Relaxed structures: In2GaAl2N5

In In2GaAl2N5, every In atom was replaced by B, Sc or Tl. Each began in the structure of In2GaAl2N5, and the atoms and the lattice relaxed within its symmetry.

B2GaAl2N5 (I-4m2), relaxed in r2SCAN (VASP):
{"group": "I-4m2", "cell": {"a": 2.868, "c": 21.061}, "sites": [["Al", "4e", 0, 0, 0.1135], ["B", "4e", 0, 0, 0.2908], ["Ga", "2b", 0, 0, 0.5], ["N", "2c", 0, 0.5, 0.25], ["N", "4f", 0, 0.5, 0.0591], ["N", "4f", 0, 0.5, 0.6688]]}

B2GaAl2N5 (I-4m2), relaxed in PBEsol (VASP):
{"group": "I-4m2", "cell": {"a": 2.863, "c": 21.092}, "sites": [["Al", "4e", 0, 0, 0.1137], ["B", "4e", 0, 0, 0.2905], ["Ga", "2b", 0, 0, 0.5], ["N", "2c", 0, 0.5, 0.25], ["N", "4f", 0, 0.5, 0.0588], ["N", "4f", 0, 0.5, 0.6696]]}

Sc2GaAl2N5 (I-4m2), relaxed in r2SCAN (VASP):
{"group": "I-4m2", "cell": {"a": 3.244, "c": 23.129}, "sites": [["Al", "4e", 0, 0, 0.0923], ["Ga", "2b", 0, 0, 0.5], ["N", "2c", 0, 0.5, 0.25], ["N", "4f", 0, 0.5, 0.0483], ["N", "4f", 0, 0.5, 0.637], ["Sc", "4e", 0, 0, 0.3064]]}

Sc2GaAl2N5 (I-4m2), relaxed in PBEsol (VASP):
{"group": "I-4m2", "cell": {"a": 3.237, "c": 23.062}, "sites": [["Al", "4e", 0, 0, 0.0928], ["Ga", "2b", 0, 0, 0.5], ["N", "2c", 0, 0.5, 0.25], ["N", "4f", 0, 0.5, 0.0483], ["N", "4f", 0, 0.5, 0.6379], ["Sc", "4e", 0, 0, 0.306]]}

Tl2GaAl2N5 (I-4m2), relaxed in r2SCAN (VASP):
{"group": "I-4m2", "cell": {"a": 3.308, "c": 23.98}, "sites": [["Al", "4e", 0, 0, 0.0867], ["Ga", "2b", 0, 0, 0.5], ["N", "2c", 0, 0.5, 0.25], ["N", "4f", 0, 0.5, 0.0456], ["N", "4f", 0, 0.5, 0.6264], ["Tl", "4e", 0, 0, 0.3111]]}

Tl2GaAl2N5 (I-4m2), relaxed in PBEsol (VASP):
{"group": "I-4m2", "cell": {"a": 3.309, "c": 23.88}, "sites": [["Al", "4e", 0, 0, 0.0868], ["Ga", "2b", 0, 0, 0.5], ["N", "2c", 0, 0.5, 0.25], ["N", "4f", 0, 0.5, 0.0454], ["N", "4f", 0, 0.5, 0.6269], ["Tl", "4e", 0, 0, 0.3109]]}

Tl2GaAl2N5 (I-4m2), held on the lattice of In2GaAl2N5, relaxed in r2SCAN (VASP):
{"group": "I-4m2", "cell": {"a": 3.275, "c": 23.352}, "sites": [["Al", "4e", 0, 0, 0.0864], ["Ga", "2b", 0, 0, 0.5], ["N", "2c", 0, 0.5, 0.25], ["N", "4f", 0, 0.5, 0.0455], ["N", "4f", 0, 0.5, 0.626], ["Tl", "4e", 0, 0, 0.3113]]}

Tl2GaAl2N5 (I-4m2), held on the lattice of In2GaAl2N5, relaxed in PBEsol (VASP):
{"group": "I-4m2", "cell": {"a": 3.276, "c": 23.279}, "sites": [["Al", "4e", 0, 0, 0.0866], ["Ga", "2b", 0, 0, 0.5], ["N", "2c", 0, 0.5, 0.25], ["N", "4f", 0, 0.5, 0.0454], ["N", "4f", 0, 0.5, 0.6265], ["Tl", "4e", 0, 0, 0.3111]]}
